Relaxed structures: FeRh4AuGa2

Biaxial strain was applied to FeRh4AuGa2 in the (001) plane. Positive strain is tensile. The atoms and the rest of the lattice relaxed, so that the only stress is the imposed one.

FeRh4AuGa2 (P4/mmm), spin-polarized, relaxed in LDA (our DFT code):
{"group": "P4/mmm", "cell": {"a": 3.993, "c": 6.761}, "sites": [["Au", "1d", 0.5, 0.5, 0.5], ["Fe", "1a", 0, 0, 0], ["Ga", "1b", 0, 0, 0.5], ["Ga", "1c", 0.5, 0.5, 0], ["Rh", "4i", 0, 0.5, 0.2304]]}

FeRh4AuGa2 (P4/mmm), -3% biaxial strain in the (001) plane, spin-polarized, relaxed in PBEsol (VASP):
{"group": "P4/mmm", "cell": {"a": 3.935, "c": 7.045}, "sites": [["Au", "1d", 0.5, 0.5, 0.5], ["Fe", "1a", 0, 0, 0], ["Ga", "1b", 0, 0, 0.5], ["Ga", "1c", 0.5, 0.5, 0], ["Rh", "4i", 0, 0.5, 0.2315]]}

FeRh4AuGa2 (P4/mmm), -3% biaxial strain in the (001) plane, spin-polarized, relaxed in LDA (our DFT code):
{"group": "P4/mmm", "cell": {"a": 3.873, "c": 7.063}, "sites": [["Au", "1d", 0.5, 0.5, 0.5], ["Fe", "1a", 0, 0, 0], ["Ga", "1b", 0, 0, 0.5], ["Ga", "1c", 0.5, 0.5, 0], ["Rh", "4i", 0, 0.5, 0.2307]]}

FeRh4AuGa2 (P4/mmm), -1.5% biaxial strain in the (001) plane, spin-polarized, relaxed in PBEsol (VASP):
{"group": "P4/mmm", "cell": {"a": 3.995, "c": 6.89}, "sites": [["Au", "1d", 0.5, 0.5, 0.5], ["Fe", "1a", 0, 0, 0], ["Ga", "1b", 0, 0, 0.5], ["Ga", "1c", 0.5, 0.5, 0], ["Rh", "4i", 0, 0.5, 0.2313]]}

FeRh4AuGa2 (P4/mmm), -1.5% biaxial strain in the (001) plane, spin-polarized, relaxed in LDA (our DFT code):
{"group": "P4/mmm", "cell": {"a": 3.933, "c": 6.915}, "sites": [["Au", "1d", 0.5, 0.5, 0.5], ["Fe", "1a", 0, 0, 0], ["Ga", "1b", 0, 0, 0.5], ["Ga", "1c", 0.5, 0.5, 0], ["Rh", "4i", 0, 0.5, 0.2304]]}

FeRh4AuGa2 (P4/mmm), +1.5% biaxial strain in the (001) plane, spin-polarized, relaxed in PBEsol (VASP):
{"group": "P4/mmm", "cell": {"a": 4.117, "c": 6.542}, "sites": [["Au", "1d", 0.5, 0.5, 0.5], ["Fe", "1a", 0, 0, 0], ["Ga", "1b", 0, 0, 0.5], ["Ga", "1c", 0.5, 0.5, 0], ["Rh", "4i", 0, 0.5, 0.2316]]}

FeRh4AuGa2 (P4/mmm), +1.5% biaxial strain in the (001) plane, spin-polarized, relaxed in LDA (our DFT code):
{"group": "P4/mmm", "cell": {"a": 4.052, "c": 6.597}, "sites": [["Au", "1d", 0.5, 0.5, 0.5], ["Fe", "1a", 0, 0, 0], ["Ga", "1b", 0, 0, 0.5], ["Ga", "1c", 0.5, 0.5, 0], ["Rh", "4i", 0, 0.5, 0.2307]]}

FeRh4AuGa2 (P4/mmm), +3% biaxial strain in the (001) plane, spin-polarized, relaxed in PBEsol (VASP):
{"group": "P4/mmm", "cell": {"a": 4.178, "c": 6.362}, "sites": [["Au", "1d", 0.5, 0.5, 0.5], ["Fe", "1a", 0, 0, 0], ["Ga", "1b", 0, 0, 0.5], ["Ga", "1c", 0.5, 0.5, 0], ["Rh", "4i", 0, 0.5, 0.2326]]}

FeRh4AuGa2 (P4/mmm), +3% biaxial strain in the (001) plane, spin-polarized, relaxed in LDA (our DFT code):
{"group": "P4/mmm", "cell": {"a": 4.112, "c": 6.407}, "sites": [["Au", "1d", 0.5, 0.5, 0.5], ["Fe", "1a", 0, 0, 0], ["Ga", "1b", 0, 0, 0.5], ["Ga", "1c", 0.5, 0.5, 0], ["Rh", "4i", 0, 0.5, 0.2313]]}

FeRh4AuGa2 (P4/mmm), +3% biaxial strain in the (001) plane, other dimensions held, spin-polarized, relaxed in PBEsol (VASP):
{"group": "P4/mmm", "cell": {"a": 4.178, "c": 6.727}, "sites": [["Au", "1d", 0.5, 0.5, 0.5], ["Fe", "1a", 0, 0, 0], ["Ga", "1b", 0, 0, 0.5], ["Ga", "1c", 0.5, 0.5, 0], ["Rh", "4i", 0, 0.5, 0.2301]]}

FeRh4AuGa2 (P4/mmm), +3% biaxial strain in the (001) plane, other dimensions held, spin-polarized, relaxed in LDA (our DFT code):
{"group": "P4/mmm", "cell": {"a": 4.112, "c": 6.762}, "sites": [["Au", "1d", 0.5, 0.5, 0.5], ["Fe", "1a", 0, 0, 0], ["Ga", "1b", 0, 0, 0.5], ["Ga", "1c", 0.5, 0.5, 0], ["Rh", "4i", 0, 0.5, 0.2293]]}
